Relaxed structures: InI

Films of InI with (001) faces were cut to different thicknesses. Each has the bulk's composition, and bare surfaces. The in-plane lattice was held at the bulk's, and all atoms relaxed.

The (001) surface of InI (Cmcm), 4.7 Å film, relaxed in r2SCAN (VASP):
4
Lattice="6.8902 0.0159 0 -1.7396 4.5608 0 0 0 15.3351" pbc="T T F"
I 1.773 0.676 6.358
In 4.685 1.787 6.868
In 0.466 2.79 8.467
I 3.378 3.9 8.978

The (001) surface of InI (Cmcm), 4.7 Å film, relaxed in PBEsol (GPAW):
4
Lattice="6.6499 0 0 -1.6891 4.4285 0 0 0 15.3351" pbc="T T F"
I 1.659 0.633 6.337
In 4.539 1.731 6.858
In 0.421 2.697 8.478
I 3.302 3.796 8.998

The (001) surface of InI (Cmcm), 7.0 Å film, relaxed in r2SCAN (VASP):
6
Lattice="6.8902 0.0159 0 -1.7396 4.5608 0 0 0 17.6702" pbc="T T F"
I 1.822 0.695 6.508
In 4.725 1.802 6.574
In 0.382 2.758 8.835
I 3.425 3.918 8.835
In 4.725 1.802 11.096
I 1.822 0.695 11.163

The (001) surface of InI (Cmcm), 9.3 Å film, relaxed in r2SCAN (VASP):
8
Lattice="6.8902 0.0159 0 -1.7396 4.5608 0 0 0 20.0052" pbc="T T F"
I 1.721 0.656 6.347
In 4.627 1.765 6.642
In 0.351 2.746 8.54
I 3.358 3.893 8.828
I 1.792 0.684 11.178
In 4.799 1.831 11.466
In 0.523 2.812 13.363
I 3.43 3.92 13.659

The (001) surface of InI (Cmcm), 9.3 Å film, relaxed in PBEsol (GPAW):
8
Lattice="6.6499 0 0 -1.6891 4.4285 0 0 0 20.0052" pbc="T T F"
I 1.577 0.602 6.449
In 4.494 1.714 6.703
In 0.256 2.634 8.672
I 3.23 3.768 8.894
I 1.731 0.66 11.111
In 4.705 1.795 11.334
In 0.466 2.714 13.302
I 3.383 3.827 13.556

The (001) surface of InI (Cmcm), 11.7 Å film, relaxed in r2SCAN (VASP):
10
Lattice="6.8902 0.0159 0 -1.7396 4.5608 0 0 0 22.3403" pbc="T T F"
I 1.774 0.676 6.395
In 4.689 1.789 6.549
In 0.392 2.762 8.651
I 3.409 3.912 8.765
I 1.822 0.695 11.17
In 4.851 1.85 11.17
I 3.409 3.912 13.575
In 0.392 2.762 13.69
In 4.689 1.789 15.792
I 1.774 0.676 15.945
